Relaxed structures: YNi

Films of YNi with (010) faces were cut to different thicknesses. Each has the bulk's composition, and bare surfaces. The in-plane lattice was held at the bulk's, and all atoms relaxed.

YNi (Pnma), relaxed in PBE (SIESTA):
{"group": "Pnma", "cell": {"a": 7.086, "b": 4.145, "c": 5.476}, "sites": [["Ni", "4c", 0.0365, 0.25, 0.124], ["Y", "4c", 0.1801, 0.25, 0.6335]]}

The (010) surface of YNi (Pnma), 4.1 Å film, relaxed in PBEsol (GPAW):
8
Lattice="7.0441 0 0 0 5.3928 0 0 0 15.0368" pbc="T T F"
Y 2.232 0.673 6.474
Y 5.754 2.024 6.474
Ni 3.228 3.543 6.804
Ni 6.75 4.546 6.804
Ni 0.294 0.847 8.233
Ni 3.816 1.85 8.233
Y 1.29 3.369 8.562
Y 4.812 4.72 8.562

The (010) surface of YNi (Pnma), 4.1 Å film, relaxed in PBE (SIESTA):
8
Lattice="7.0863 0 0 0 5.4759 0 0 0 15.0368" pbc="T T F"
Y 2.246 0.689 6.477
Y 5.789 2.049 6.477
Ni 3.252 3.596 6.778
Ni 6.795 4.618 6.778
Ni 0.291 0.858 8.259
Ni 3.834 1.88 8.259
Y 1.297 3.427 8.56
Y 4.84 4.787 8.56

The (010) surface of YNi (Pnma), 6.1 Å film, relaxed in PBEsol (GPAW):
12
Lattice="7.0441 0 0 0 5.3928 0 0 0 17.0736" pbc="T T F"
Y 2.242 0.675 6.556
Y 5.764 2.022 6.556
Ni 3.269 3.304 6.7
Ni 6.791 4.786 6.7
Ni 0.276 0.841 8.537
Ni 3.798 1.855 8.537
Y 1.268 3.419 8.537
Y 4.79 4.67 8.537
Ni 3.269 3.304 10.374
Ni 6.791 4.786 10.374
Y 2.242 0.675 10.518
Y 5.764 2.022 10.518

The (010) surface of YNi (Pnma), 6.1 Å film, relaxed in PBE (SIESTA):
12
Lattice="7.0863 0 0 0 5.4759 0 0 0 17.0736" pbc="T T F"
Y 2.259 0.688 6.541
Y 5.802 2.05 6.541
Ni 3.282 3.366 6.663
Ni 6.825 4.848 6.663
Ni 0.281 0.848 8.537
Ni 3.824 1.89 8.537
Y 1.277 3.475 8.537
Y 4.821 4.739 8.537
Ni 3.282 3.366 10.411
Ni 6.825 4.848 10.411
Y 2.259 0.688 10.532
Y 5.802 2.05 10.532

The (010) surface of YNi (Pnma), 8.1 Å film, relaxed in PBEsol (GPAW):
16
Lattice="7.0441 0 0 0 5.3928 0 0 0 19.1104" pbc="T T F"
Y 2.218 0.678 6.549
Y 5.74 2.019 6.549
Ni 3.246 3.39 6.699
Ni 6.768 4.699 6.699
Ni 0.255 0.734 8.487
Ni 3.778 1.963 8.487
Y 1.263 3.402 8.566
Y 4.785 4.688 8.566
Y 2.259 0.705 10.544
Y 5.781 1.991 10.544
Ni 3.267 3.43 10.624
Ni 6.789 4.659 10.624
Ni 0.276 0.693 12.411
Ni 3.798 2.003 12.411
Y 1.304 3.374 12.561
Y 4.826 4.715 12.561

The (010) surface of YNi (Pnma), 8.1 Å film, relaxed in PBE (SIESTA):
16
Lattice="7.0863 0 0 0 5.4759 0 0 0 19.1104" pbc="T T F"
Y 2.231 0.702 6.527
Y 5.775 2.036 6.527
Ni 3.261 3.454 6.655
Ni 6.805 4.76 6.655
Ni 0.262 0.744 8.476
Ni 3.805 1.994 8.476
Y 1.269 3.46 8.552
Y 4.813 4.754 8.552
Y 2.274 0.722 10.558
Y 5.817 2.016 10.558
Ni 3.282 3.482 10.635
Ni 6.825 4.732 10.635
Ni 0.282 0.716 12.455
Ni 3.825 2.022 12.455
Y 1.312 3.44 12.583
Y 4.855 4.774 12.583
